Crystal record: Ti5Ru (P63/mmc)

The starting structure is a calculated one from the Open Quantum Materials Database.

r2SCAN: meta-GGA DFT (our DFT code), gave the structure
HSE06: hybrid DFT (our DFT code), at the r2SCAN geometry
PBEsol: plane-wave DFT (our DFT code), relaxed for itself
PET-OMat-S: machine-learned potential, relaxed for itself

Computing times, on virtual CPUs of a shared Intel Xeon server
Method | k-points | One run
r2SCAN (our DFT code) | 7×7×5 | 93 s on 1 CPU
r2SCAN (VASP) | 7×7×5 | not given
PBEsol (our DFT code) | 7×7×5 | 44 s on 1 CPU
r2SCAN-L (VASP) | 7×7×5 | not given
r2SCAN+SOC (our DFT code) | 7×7×5 | 82 s on 2 CPUs
HSE06 (our DFT code) | 7×7×5 | 79 s on 8 CPUs
PET-OMat-S | n/a | under 1 s on 1 CPU
PBEsol+DMFT (w2dynamics) | 8×8×4 | not given
One run is the wall time to compute the 12-atom cell from scratch, at fixed geometry with those k-points, plus any analysis of its bands, orbitals and charges, which differs between methods. DMFT's k-points and times are for primitive cells, which can have fewer atoms, and one run covers its bands and all the iterations of its loop.

HSE06 tends to make a metal's bands too wide and its moments too large, so a GGA is often nearer to measurement. The density of states is a broadened average over interpolated bands, and can be 20% or more from the value at the Fermi level itself.

{"space_group": "P63/mmc (No. 194)", "abc_angstrom": [5.485, 5.485, 7.697], "angles": [90, 90, 120], "sites": [["Ti", "4f", 0.3333, 0.6667, 0.0704], ["Ti", "6h", 0.3423, 0.1711, 0.25], ["Ru", "2a", 0, 0, 0]]}

Property | r2SCAN | HSE06 | PBEsol | PET-OMat-S
Formation energy (eV/atom) | −0.179 | n/a | −0.160 | −0.178
Volume per atom (Å³) | 16.71 | n/a | 16.23 | 16.72
Bulk modulus (GPa) | n/a | n/a | 137 | 126
Density of states within 0.4 eV of E_F (states/eV per atom) | 1.32 | 1.01 | 1.41 | n/a
Shear modulus (GPa) | n/a | n/a | 42 | 47
Debye temperature from elasticity (K) | n/a | n/a | 357 | 377
Highest phonon at Γ (cm⁻¹) | n/a | n/a | 377 | 362

It has no band gap in r2SCAN, and the states at the Fermi level are mainly Ti d. It has none in HSE06 either. Dynamical mean-field theory (PBEsol+DMFT in w2dynamics; U = 4.7 eV and J = 0.62 eV on Ru d; U = 3.7 eV and J = 0.57 eV on Ti d) describes the paramagnet at 600 K. Such results depend on U and J. The paramagnet is a Fermi liquid. It has a mass enhancement of 1.2 and no large unscreened d moment.

At 0 K, PBEsol finds no imaginary vibration at the zone centre.